Relaxed structures: In6PSb5

Films of In6PSb5 with (100) faces were cut to different thicknesses. Each has the bulk's composition, and bare surfaces. Indices refer to the conventional cell of the ordered crystal (C2). On the cubic axes of the simpler crystal in which P and Sb aren't told apart, (100) is of the type {110}. The in-plane lattice was held at the bulk's, and all atoms relaxed.

In6PSb5 (C2), relaxed in PBEsol (VASP):
{"group": "C2", "cell": {"a": 14.332, "b": 6.402, "c": 9.077, "beta": 108.38}, "sites": [["In", "4c", 0.0011, 0.6514, 0.7663], ["In", "4c", 0.1555, 0.1888, 0.0761], ["In", "4c", 0.1649, 0.1595, 0.5834], ["P", "2a", 0, 0.4191, 0], ["Sb", "2b", 0, 0.4193, 0.5], ["Sb", "4c", 0.1652, 0.9154, 0.3256], ["Sb", "4c", 0.1668, 0.9157, 0.8401]]}

The (100) surface of In6PSb5 (C2), 6.8 Å film, relaxed in r2SCAN (VASP):
12
Lattice="6.4345 0 0 0 9.1281 0 0 0 17.5366" pbc="T T F"
Sb 2.65 4.67 6.215
Sb 2.65 9.042 6.215
In 3.959 2.292 6.947
In 4.231 6.856 7.022
Sb 6.133 2.292 8.768
In 1.288 4.734 8.768
P 6.136 6.856 8.768
In 1.288 8.978 8.768
In 4.231 6.856 10.515
In 3.959 2.292 10.59
Sb 2.65 4.67 11.322
Sb 2.65 9.042 11.322

The (100) surface of In6PSb5 (C2), 6.8 Å film, relaxed in PBEsol (VASP):
12
Lattice="6.4015 0 0 0 9.077 0 0 0 17.5366" pbc="T T F"
Sb 2.629 4.647 6.221
Sb 2.629 8.988 6.222
In 3.929 2.279 6.975
In 4.204 6.818 7.047
Sb 6.115 2.279 8.768
In 1.298 4.711 8.768
P 6.116 6.818 8.768
In 1.298 8.925 8.769
In 4.204 6.818 10.49
In 3.929 2.279 10.562
Sb 2.629 4.647 11.315
Sb 2.629 8.989 11.316

The (100) surface of In6PSb5 (C2), 13.6 Å film, relaxed in r2SCAN (VASP):
24
Lattice="6.4345 0 0 0 9.1281 0 0 0 24.3372" pbc="T T F"
Sb 2.597 4.695 6.204
Sb 2.601 9.025 6.181
In 3.805 2.293 7.024
In 4.101 6.864 7.175
In 1.086 4.732 8.628
In 1.122 8.988 8.624
Sb 6.028 2.286 8.726
P 6.03 6.87 8.84
Sb 2.777 4.627 10.94
In 4.377 2.299 11.029
In 4.534 6.852 10.984
Sb 2.766 9.091 10.97
In 1.16 0.013 13.308
Sb 5.983 2.349 13.367
In 1.316 4.588 13.353
Sb 5.994 6.813 13.397
P 2.813 4.57 15.498
Sb 2.811 0.025 15.612
In 4.339 2.452 15.714
In 4.303 6.708 15.709
In 0.884 4.575 17.162
In 0.588 0.019 17.313
Sb 5.815 6.745 18.134
Sb 5.818 2.415 18.156

The (100) surface of In6PSb5 (C2), 13.6 Å film, relaxed in PBEsol (VASP):
24
Lattice="6.4015 0 0 0 9.077 0 0 0 24.3372" pbc="T T F"
Sb 2.583 4.674 6.238
Sb 2.586 8.969 6.214
In 3.773 2.279 7.077
In 4.072 6.827 7.235
In 1.081 4.707 8.647
In 1.123 8.935 8.647
Sb 6.005 2.271 8.747
P 6.007 6.833 8.871
Sb 2.764 4.603 10.939
In 4.352 2.285 11.031
In 4.514 6.815 10.997
Sb 2.751 9.038 10.98
In 1.152 0.014 13.307
In 1.313 4.561 13.34
Sb 5.951 2.338 13.357
Sb 5.965 6.773 13.398
P 2.806 4.542 15.466
Sb 2.804 0.027 15.59
In 4.324 2.441 15.691
In 4.281 6.669 15.69
In 0.871 4.549 17.102
In 0.572 0.019 17.26
Sb 5.786 2.407 18.123
Sb 5.784 6.702 18.1

The (100) surface of In6PSb5 (C2), 20.4 Å film, relaxed in r2SCAN (VASP):
36
Lattice="6.4345 0 0 0 9.1281 0 0 0 31.1378" pbc="T T F"
Sb 2.553 4.698 6.198
Sb 2.564 9.025 6.154
In 3.768 2.294 6.992
In 4.07 6.867 7.143
In 1.057 4.734 8.633
In 1.095 8.989 8.605
Sb 5.997 2.288 8.683
P 5.998 6.872 8.807
In 4.487 6.847 10.933
In 4.338 2.308 10.975
Sb 2.727 4.627 10.963
Sb 2.731 9.095 10.956
In 1.106 0.017 13.293
Sb 5.961 2.364 13.304
Sb 5.979 6.806 13.326
In 1.295 4.59 13.417
Sb 2.756 0.02 15.569
In 4.252 2.444 15.569
P 2.76 4.584 15.569
In 4.252 6.723 15.569
In 1.295 4.578 17.721
In 1.106 0.022 17.845
Sb 5.979 2.362 17.812
Sb 5.961 6.804 17.834
Sb 2.731 0.072 20.181
In 4.487 2.32 20.204
Sb 2.727 4.541 20.174
In 4.338 6.859 20.163
P 5.998 2.296 22.331
In 1.095 0.179 22.533
In 1.057 4.434 22.505
Sb 5.997 6.88 22.454
In 4.07 2.301 23.995
In 3.768 6.874 24.146
Sb 2.553 4.47 24.94
Sb 2.564 0.143 24.983

The (100) surface of In6PSb5 (C2), 20.4 Å film, relaxed in PBEsol (VASP):
36
Lattice="6.4015 0 0 0 9.077 0 0 0 31.1378" pbc="T T F"
Sb 2.549 8.971 6.211
Sb 2.539 4.675 6.259
In 3.739 2.279 7.073
In 4.042 6.83 7.223
Sb 5.979 2.273 8.729
In 1.054 4.71 8.68
In 1.099 8.936 8.654
P 5.975 6.836 8.859
In 4.313 2.294 10.998
Sb 2.713 4.602 10.993
In 4.465 6.809 10.965
Sb 2.718 9.042 10.992
In 1.094 0.019 13.308
Sb 5.927 2.355 13.316
Sb 5.948 6.765 13.345
In 1.291 4.563 13.432
Sb 2.74 0.02 15.569
In 4.226 2.431 15.567
P 2.746 4.558 15.569
In 4.226 6.685 15.57
In 1.291 4.553 17.706
In 1.094 0.02 17.829
Sb 5.948 2.352 17.792
Sb 5.927 6.762 17.822
Sb 2.718 0.074 20.146
Sb 2.713 4.515 20.145
In 4.313 6.822 20.14
In 4.465 2.308 20.173
P 5.975 2.28 22.279
Sb 5.979 6.844 22.409
In 1.099 0.181 22.484
In 1.054 4.407 22.458
In 4.042 2.286 23.915
In 3.739 6.837 24.065
Sb 2.549 0.145 24.927
Sb 2.539 4.441 24.879
